Relaxed structures: Co16Al15W

A second W atom was put on Al sites at different distances from the first, in W-doped CoAl. All runs used one cell of 32 atoms, in which the atoms and the lattice relaxed.

Co16Al15W (Fm-3m), spin-polarized, relaxed in r2SCAN:
{"group": "Fm-3m", "cell": {"a": 11.379}, "sites": [["Al", "4a", 0, 0, 0], ["Al", "8c", 0.25, 0.25, 0.25], ["Al", "24d", 0, 0.25, 0.25], ["Al", "24e", 0, 0, 0.2467], ["Co", "32f", 0.1242, 0.1242, 0.3758], ["Co", "32f", 0.1258, 0.1258, 0.1258], ["W", "4b", 0, 0, 0.5]]}

Co16Al15W (Fm-3m), spin-polarized, relaxed in PBEsol:
{"group": "Fm-3m", "cell": {"a": 11.348}, "sites": [["Al", "4a", 0, 0, 0], ["Al", "8c", 0.25, 0.25, 0.25], ["Al", "24d", 0, 0.25, 0.25], ["Al", "24e", 0, 0, 0.2471], ["Co", "32f", 0.1243, 0.1243, 0.3757], ["Co", "32f", 0.1256, 0.1256, 0.1256], ["W", "4b", 0, 0, 0.5]]}

Co8Al7W (I4/mmm), close pair, spin-polarized, relaxed in r2SCAN:
{"group": "I4/mmm", "cell": {"a": 8.091, "c": 11.463}, "sites": [["Al", "4e", 0, 0, 0.3795], ["Al", "8g", 0, 0.5, 0.1247], ["Al", "16m", 0.247, 0.247, 0.3753], ["Co", "8i", 0, 0.2456, 0], ["Co", "8j", 0, 0.2533, 0.5], ["Co", "16n", 0, 0.2495, 0.2485], ["W", "4e", 0, 0, 0.1301]]}

Co8Al7W (I4/mmm), close pair, spin-polarized, relaxed in PBEsol:
{"group": "I4/mmm", "cell": {"a": 8.065, "c": 11.429}, "sites": [["Al", "4e", 0, 0, 0.3791], ["Al", "8g", 0, 0.5, 0.1245], ["Al", "16m", 0.2475, 0.2475, 0.3753], ["Co", "8i", 0, 0.2458, 0], ["Co", "8j", 0, 0.2529, 0.5], ["Co", "16n", 0, 0.2496, 0.249], ["W", "4e", 0, 0, 0.1301]]}

Co8Al7W (Cmmm), middle pair, spin-polarized, relaxed in r2SCAN:
{"group": "Cmmm", "cell": {"a": 8.091, "b": 11.424, "c": 4.051}, "sites": [["Al", "2c", 0, 0.5, 0.5], ["Al", "4e", 0.25, 0.25, 0], ["Al", "4g", 0.2431, 0.5, 0], ["Al", "4j", 0, 0.2527, 0.5], ["Co", "4i", 0, 0.1226, 0], ["Co", "4i", 0, 0.3732, 0], ["Co", "8q", 0.2467, 0.1248, 0.5], ["W", "2d", 0, 0, 0.5]]}

Co8Al7W (Cmmm), middle pair, spin-polarized, relaxed in PBEsol:
{"group": "Cmmm", "cell": {"a": 8.076, "b": 11.362, "c": 4.045}, "sites": [["Al", "2c", 0, 0.5, 0.5], ["Al", "4e", 0.25, 0.25, 0], ["Al", "4g", 0.244, 0.5, 0], ["Al", "4j", 0, 0.2524, 0.5], ["Co", "4i", 0, 0.1229, 0], ["Co", "4i", 0, 0.3735, 0], ["Co", "8q", 0.2473, 0.1248, 0.5], ["W", "2d", 0, 0, 0.5]]}

Co8Al7W (Fd-3m), far pair, spin-polarized, relaxed in r2SCAN:
{"group": "Fd-3m", "origin": 2, "cell": {"a": 11.437}, "sites": [["Al", "8a", 0.125, 0.125, 0.125], ["Al", "48f", 0.122, 0.375, 0.375], ["Co", "16c", 0, 0, 0], ["Co", "16d", 0, 0, 0.5], ["Co", "32e", 0.0017, 0.0017, 0.7483], ["W", "8b", 0.125, 0.125, 0.625]]}

Co8Al7W (Fd-3m), far pair, spin-polarized, relaxed in PBEsol:
{"group": "Fd-3m", "origin": 2, "cell": {"a": 11.403}, "sites": [["Al", "8a", 0.125, 0.125, 0.125], ["Al", "48f", 0.1224, 0.375, 0.375], ["Co", "16c", 0, 0, 0], ["Co", "16d", 0, 0, 0.5], ["Co", "32e", 0.0014, 0.0014, 0.7486], ["W", "8b", 0.125, 0.125, 0.625]]}
